Relaxed structures: Au3AgBi2In2

The Ag and Bi atoms of Au3AgBi2In2 were arranged in different patterns on the sites that they share. All patterns used one cell of 16 atoms with 6 of these sites, and the atoms and the lattice relaxed.

Au3AgBi2In2 (Pmm2), relaxed in PBEsol:
{"group": "Pmm2", "cell": {"a": 4.372, "b": 4.487, "c": 8.945}, "sites": [["Ag", "1c", 0.5, 0, 0.7327], ["Au", "1a", 0, 0, 0.526], ["Au", "1d", 0.5, 0.5, 0.5185], ["Au", "1d", 0.5, 0.5, 0.9351], ["Bi", "1a", 0, 0, 0.9923], ["Bi", "1c", 0.5, 0, 0.2896], ["In", "1b", 0, 0.5, 0.2806], ["In", "1b", 0, 0.5, 0.7254]]}
